Relaxed structures: ZrO2

Hydrostatic pressure was applied to ZrO2. The atoms and the lattice relaxed at each pressure.

ZrO2 (I41/amd), relaxed in SCAN (VASP):
{"group": "I4_1/amd", "origin": 2, "cell": {"a": 4.008, "c": 10.696}, "sites": [["O", "8e", 0, 0.25, 0.1737], ["Zr", "4b", 0, 0.25, 0.375]]}

ZrO2 (I41/amd), at 4 GPa, relaxed in HSE06 (VASP):
{"group": "I4_1/amd", "origin": 2, "cell": {"a": 3.981, "c": 10.581}, "sites": [["O", "8e", 0, 0.25, 0.1733], ["Zr", "4b", 0, 0.25, 0.375]]}

ZrO2 (I41/amd), at 4 GPa, relaxed in PBEsol (Quantum ESPRESSO):
{"group": "I4_1/amd", "origin": 2, "cell": {"a": 3.979, "c": 10.531}, "sites": [["O", "8e", 0, 0.25, 0.1726], ["Zr", "4b", 0, 0.25, 0.375]]}

ZrO2 (I41/amd), at 4 GPa, relaxed in r2SCAN (VASP):
{"group": "I4_1/amd", "origin": 2, "cell": {"a": 3.994, "c": 10.598}, "sites": [["O", "8e", 0, 0.25, 0.1728], ["Zr", "4b", 0, 0.25, 0.375]]}

ZrO2 (I41/amd), at 4 GPa, relaxed in N12 (VASP):
{"group": "I4_1/amd", "origin": 2, "cell": {"a": 3.951, "c": 10.564}, "sites": [["O", "8e", 0, 0.25, 0.1737], ["Zr", "4b", 0, 0.25, 0.375]]}

ZrO2 (I41/amd), at 4 GPa, relaxed in SCAN (VASP):
{"group": "I4_1/amd", "origin": 2, "cell": {"a": 3.987, "c": 10.588}, "sites": [["O", "8e", 0, 0.25, 0.1729], ["Zr", "4b", 0, 0.25, 0.375]]}

ZrO2 (I41/amd), at 8 GPa, relaxed in HSE06 (VASP):
{"group": "I4_1/amd", "origin": 2, "cell": {"a": 3.963, "c": 10.478}, "sites": [["O", "8e", 0, 0.25, 0.1724], ["Zr", "4b", 0, 0.25, 0.375]]}

ZrO2 (I41/amd), at 8 GPa, relaxed in PBEsol (Quantum ESPRESSO):
{"group": "I4_1/amd", "origin": 2, "cell": {"a": 3.962, "c": 10.413}, "sites": [["O", "8e", 0, 0.25, 0.1714], ["Zr", "4b", 0, 0.25, 0.375]]}

ZrO2 (I41/amd), at 8 GPa, relaxed in r2SCAN (VASP):
{"group": "I4_1/amd", "origin": 2, "cell": {"a": 3.976, "c": 10.486}, "sites": [["O", "8e", 0, 0.25, 0.1718], ["Zr", "4b", 0, 0.25, 0.375]]}

ZrO2 (I41/amd), at 8 GPa, relaxed in N12 (VASP):
{"group": "I4_1/amd", "origin": 2, "cell": {"a": 3.933, "c": 10.457}, "sites": [["O", "8e", 0, 0.25, 0.1728], ["Zr", "4b", 0, 0.25, 0.375]]}

ZrO2 (I41/amd), at 8 GPa, relaxed in SCAN (VASP):
{"group": "I4_1/amd", "origin": 2, "cell": {"a": 3.969, "c": 10.48}, "sites": [["O", "8e", 0, 0.25, 0.1719], ["Zr", "4b", 0, 0.25, 0.375]]}

ZrO2 (I41/amd), at 12 GPa, relaxed in HSE06 (VASP):
{"group": "I4_1/amd", "origin": 2, "cell": {"a": 3.947, "c": 10.375}, "sites": [["O", "8e", 0, 0.25, 0.1715], ["Zr", "4b", 0, 0.25, 0.375]]}

ZrO2 (I41/amd), at 12 GPa, relaxed in PBEsol (Quantum ESPRESSO):
{"group": "I4_1/amd", "origin": 2, "cell": {"a": 3.948, "c": 10.294}, "sites": [["O", "8e", 0, 0.25, 0.1702], ["Zr", "4b", 0, 0.25, 0.375]]}

ZrO2 (I41/amd), at 12 GPa, relaxed in r2SCAN (VASP):
{"group": "I4_1/amd", "origin": 2, "cell": {"a": 3.961, "c": 10.375}, "sites": [["O", "8e", 0, 0.25, 0.1707], ["Zr", "4b", 0, 0.25, 0.375]]}

ZrO2 (I41/amd), at 12 GPa, relaxed in N12 (VASP):
{"group": "I4_1/amd", "origin": 2, "cell": {"a": 3.918, "c": 10.351}, "sites": [["O", "8e", 0, 0.25, 0.1718], ["Zr", "4b", 0, 0.25, 0.375]]}

ZrO2 (I41/amd), at 12 GPa, relaxed in SCAN (VASP):
{"group": "I4_1/amd", "origin": 2, "cell": {"a": 3.954, "c": 10.368}, "sites": [["O", "8e", 0, 0.25, 0.1708], ["Zr", "4b", 0, 0.25, 0.375]]}
